Relaxed structures: MnNbCo4

In MnNbCo4, every Mn atom was replaced by Ti, Mo, Ta or W. Each began in the structure of MnNbCo4, and the atoms and the lattice relaxed within its symmetry.

MnNbCo4 (F-43m), spin-polarized, relaxed in r2SCAN (VASP):
{"group": "F-43m", "cell": {"a": 6.671}, "sites": [["Co", "16e", 0.1244, 0.1244, 0.8756], ["Mn", "4c", 0.25, 0.25, 0.25], ["Nb", "4b", 0, 0, 0.5]]}

MnNbCo4 (F-43m), spin-polarized, relaxed in PBEsol (VASP):
{"group": "F-43m", "cell": {"a": 6.556}, "sites": [["Co", "16e", 0.1243, 0.1243, 0.8757], ["Mn", "4c", 0.25, 0.25, 0.25], ["Nb", "4b", 0, 0, 0.5]]}

MnNbCo4 (F-43m), spin-polarized, relaxed in vdW-DF2 (VASP):
{"group": "F-43m", "cell": {"a": 6.792}, "sites": [["Co", "16e", 0.1243, 0.1243, 0.8757], ["Mn", "4c", 0.25, 0.25, 0.25], ["Nb", "4b", 0, 0, 0.5]]}

TiNbCo4 (F-43m), relaxed in r2SCAN (VASP):
{"group": "F-43m", "cell": {"a": 6.626}, "sites": [["Co", "16e", 0.1243, 0.1243, 0.8757], ["Nb", "4b", 0, 0, 0.5], ["Ti", "4c", 0.25, 0.25, 0.25]]}

TiNbCo4 (F-43m), relaxed in vdW-DF2 (VASP):
{"group": "F-43m", "cell": {"a": 6.807}, "sites": [["Co", "16e", 0.1243, 0.1243, 0.1243], ["Nb", "4b", 0, 0, 0.5], ["Ti", "4d", 0.25, 0.25, 0.75]]}

NbMoCo4 (F-43m), relaxed in r2SCAN (VASP):
{"group": "F-43m", "cell": {"a": 6.615}, "sites": [["Co", "16e", 0.1246, 0.1246, 0.1246], ["Mo", "4d", 0.25, 0.25, 0.75], ["Nb", "4b", 0, 0, 0.5]]}

NbMoCo4 (F-43m), relaxed in vdW-DF2 (VASP):
{"group": "F-43m", "cell": {"a": 6.803}, "sites": [["Co", "16e", 0.1247, 0.1247, 0.1247], ["Mo", "4d", 0.25, 0.25, 0.75], ["Nb", "4b", 0, 0, 0.5]]}

TaNbCo4 (F-43m), relaxed in r2SCAN (VASP):
{"group": "F-43m", "cell": {"a": 6.669}, "sites": [["Co", "16e", 0.1248, 0.1248, 0.8752], ["Nb", "4b", 0, 0, 0.5], ["Ta", "4c", 0.25, 0.25, 0.25]]}

TaNbCo4 (F-43m), relaxed in vdW-DF2 (VASP):
{"group": "F-43m", "cell": {"a": 6.854}, "sites": [["Co", "16e", 0.1248, 0.1248, 0.1248], ["Nb", "4b", 0, 0, 0.5], ["Ta", "4d", 0.25, 0.25, 0.75]]}

NbWCo4 (F-43m), spin-polarized, relaxed in r2SCAN (VASP):
{"group": "F-43m", "cell": {"a": 6.72}, "sites": [["Co", "16e", 0.125, 0.125, 0.125], ["Nb", "4b", 0, 0, 0.5], ["W", "4d", 0.25, 0.25, 0.75]]}

NbWCo4 (F-43m), spin-polarized, relaxed in vdW-DF2 (VASP):
{"group": "F-43m", "cell": {"a": 6.802}, "sites": [["Co", "16e", 0.1247, 0.1247, 0.8753], ["Nb", "4b", 0, 0, 0.5], ["W", "4c", 0.25, 0.25, 0.25]]}

NbMoCo4 (F-43m), held on the lattice of MnNbCo4, relaxed in r2SCAN (VASP):
{"group": "F-43m", "cell": {"a": 6.671}, "sites": [["Co", "16e", 0.1246, 0.1246, 0.8754], ["Mo", "4c", 0.25, 0.25, 0.25], ["Nb", "4b", 0, 0, 0.5]]}

NbMoCo4 (F-43m), held on the lattice of MnNbCo4, relaxed in PBEsol (VASP):
{"group": "F-43m", "cell": {"a": 6.556}, "sites": [["Co", "16e", 0.1248, 0.1248, 0.1248], ["Mo", "4d", 0.25, 0.25, 0.75], ["Nb", "4b", 0, 0, 0.5]]}

NbMoCo4 (F-43m), held on the lattice of MnNbCo4, relaxed in vdW-DF2 (VASP):
{"group": "F-43m", "cell": {"a": 6.792}, "sites": [["Co", "16e", 0.1247, 0.1247, 0.8753], ["Mo", "4c", 0.25, 0.25, 0.25], ["Nb", "4b", 0, 0, 0.5]]}
